Relaxed structures: ScAl2N3

In ScAl2N3, one Sc atom in 6 was replaced by Si, Fe or Hg. All runs used one cell of 36 atoms, in which the atoms and the lattice relaxed.

Si substituting for Sc in ScAl2N3 (P63mc), 1 in 6, spin-polarized, relaxed in PBEsol:
{"group": "P31m", "cell": {"a": 5.571, "c": 15.205}, "sites": [["Al", "1a", 0, 0, 0.1716], ["Al", "1a", 0, 0, 0.8283], ["Al", "2b", "1/3", "2/3", 0.1762], ["Al", "2b", "1/3", "2/3", 0.8234], ["Al", "3c", 0, 0.3234, 0.6666], ["Al", "3c", 0, 0.3334, 0.3351], ["N", "1a", 0, 0, 0.0484], ["N", "1a", 0, 0, 0.3816], ["N", "1a", 0, 0, 0.705], ["N", "2b", "1/3", "2/3", 0.0526], ["N", "2b", "1/3", "2/3", 0.3669], ["N", "2b", "1/3", "2/3", 0.6951], ["N", "3c", 0, 0.2906, 0.5417], ["N", "3c", 0, 0.3282, 0.2106], ["N", "3c", 0, 0.3367, 0.8591], ["Sc", "2b", "1/3", "2/3", 0.5047], ["Sc", "3c", 0, 0.3362, 0.002], ["Si", "1a", 0, 0, 0.5016]]}

Fe substituting for Sc in ScAl2N3 (P63mc), 1 in 6, spin-polarized, relaxed in PBEsol:
{"group": "P31m", "cell": {"a": 5.563, "c": 15.414}, "sites": [["Al", "1a", 0, 0, 0.172], ["Al", "1a", 0, 0, 0.8289], ["Al", "2b", "1/3", "2/3", 0.1734], ["Al", "2b", "1/3", "2/3", 0.8265], ["Al", "3c", 0, 0.3278, 0.6694], ["Al", "3c", 0, 0.3328, 0.3307], ["Fe", "1a", 0, 0, 0.4981], ["N", "1a", 0, 0, 0.0495], ["N", "1a", 0, 0, 0.3674], ["N", "1a", 0, 0, 0.7068], ["N", "2b", "1/3", "2/3", 0.0508], ["N", "2b", "1/3", "2/3", 0.3649], ["N", "2b", "1/3", "2/3", 0.702], ["N", "3c", 0, 0.3136, 0.5466], ["N", "3c", 0, 0.332, 0.207], ["N", "3c", 0, 0.3349, 0.8631], ["Sc", "2b", "1/3", "2/3", 0.5026], ["Sc", "3c", 0, 0.3344, 0.0022]]}

Hg substituting for Sc in ScAl2N3 (P63mc), 1 in 6, spin-polarized, relaxed in PBEsol:
{"group": "P31m", "cell": {"a": 5.562, "c": 15.759}, "sites": [["Al", "1a", 0, 0, 0.1708], ["Al", "1a", 0, 0, 0.8304], ["Al", "2b", "1/3", "2/3", 0.1684], ["Al", "2b", "1/3", "2/3", 0.831], ["Al", "3c", 0, 0.3325, 0.6757], ["Al", "3c", 0, 0.3384, 0.3237], ["Hg", "1a", 0, 0, 0.4882], ["N", "1a", 0, 0, 0.0506], ["N", "1a", 0, 0, 0.3485], ["N", "1a", 0, 0, 0.7097], ["N", "2b", "1/3", "2/3", 0.0487], ["N", "2b", "1/3", "2/3", 0.3619], ["N", "2b", "1/3", "2/3", 0.7104], ["N", "3c", 0, 0.3329, 0.8662], ["N", "3c", 0, 0.3363, 0.2026], ["N", "3c", 0, 0.345, 0.5562], ["Sc", "2b", "1/3", "2/3", 0.5007], ["Sc", "3c", 0, 0.3323, 0.0021]]}
